Relaxed structures: GaB3N2As2

In GaB3N2As2, every As atom was replaced by P or Sb. Each began in the structure of GaB3N2As2, and the atoms and the lattice relaxed within its symmetry.

GaB3N2P2 (Pmm2), held on the lattice of GaB3N2As2, relaxed in rVV10 (VASP):
{"group": "Pmm2", "cell": {"a": 3.184, "b": 6.66, "c": 5.54}, "sites": [["B", "1b", 0, 0.5, 0.6175], ["B", "1c", 0.5, 0, 0.5514], ["B", "1d", 0.5, 0.5, 0.0277], ["Ga", "1a", 0, 0, 0.1264], ["N", "1c", 0.5, 0, 0.298], ["N", "1d", 0.5, 0.5, 0.7545], ["P", "1a", 0, 0, 0.7262], ["P", "1b", 0, 0.5, 0.2316]]}
